In4Sb2AsP (P-42m)

This crystal was modelled from GaSb (F-43m) by replacing Ga by In, then replacing 25% of the Sb by As in an ordered pattern, then replacing 33.3% of the Sb by P in an ordered pattern.

Method
Structure relaxed by PBE in the program VASP. Relaxed separately: the machine-learned potential PET-OMat-S.

Computing times, on virtual CPUs of a shared server
Method | k-points | One run
PBE (VASP) | 4×4×4 | not given
r2SCAN (VASP) | 4×4×4 | not given
HSE06 (PySCF) | 2×2×2 | 24 min on 1 CPU
PET-OMat-S | n/a | under 1 s on 1 CPU
One run is the wall time to compute the 8-atom cell from scratch, at fixed geometry with those k-points, plus any analysis of its bands, orbitals and charges, which differs between methods.

The formation energy's elemental references include orthorhombic P.

Properties
Property | PBE | PET-OMat-S
Formation energy (eV/atom) | −0.143 | −0.141
Volume per atom (Å³) | 32.11 | 32.15
Bulk modulus (GPa) | 44 | 43

It has no band gap in PBE.

Stability
At 0 K, PBE finds no imaginary vibration at the zone centre. Its PBE energy of mixing from In4Sb3As and In4AsP3 in the P-43m structure is +25 meV/atom.

Structure
The crystal is tetragonal (P-42m). Its primitive cell in fractional coordinates:
a, b, c = 6.375, 6.348, 6.348 Å; α, β, γ = 90°, 90°, 90°
In 0.0208 0.9953 0.0047
In 0.0208 0.5047 0.4953
In 0.4792 0.5047 0.0047
In 0.4792 0.9953 0.4953
As 0.25 0.25 0.75
P 0.25 0.75 0.25
Sb 0.75 0.75 0.75
Sb 0.75 0.25 0.25

In has 1 As at 2.71, 1 P at 2.64 and 2 Sb at 2.83 Å.